Relaxed structures: Cd3S2Se

In Cd3S2Se, a fraction x of the Se atoms was replaced by Te. Every composition used one cell of 12 atoms with 2 of these sites, and the atoms and the lattice relaxed.

Cd3S2Se (I-4m2), relaxed in PBE:
{"group": "I-4m2", "cell": {"a": 4.254, "c": 18.042}, "sites": [["Cd", "2a", 0, 0, 0], ["Cd", "4e", 0, 0, 0.3389], ["S", "4f", 0, 0.5, 0.5805], ["Se", "2c", 0, 0.5, 0.25]]}

Cd6S4TeSe (C222), relaxed in r2SCAN:
{"group": "C222", "cell": {"a": 6.047, "b": 18.013, "c": 6.044}, "sites": [["Cd", "4k", 0.25, 0.25, 0.7453], ["Cd", "8l", 0.2414, 0.0931, 0.2388], ["S", "4g", 0, 0.3273, 0], ["S", "4h", 0, 0.1709, 0.5], ["Se", "2a", 0, 0, 0], ["Te", "2c", 0, 0.5, 0.5]]}

Cd3S2Te (I-4m2), relaxed in PBE:
{"group": "I-4m2", "cell": {"a": 4.365, "c": 18.36}, "sites": [["Cd", "2a", 0, 0, 0], ["Cd", "4e", 0, 0, 0.3471], ["S", "4f", 0, 0.5, 0.576], ["Te", "2c", 0, 0.5, 0.25]]}
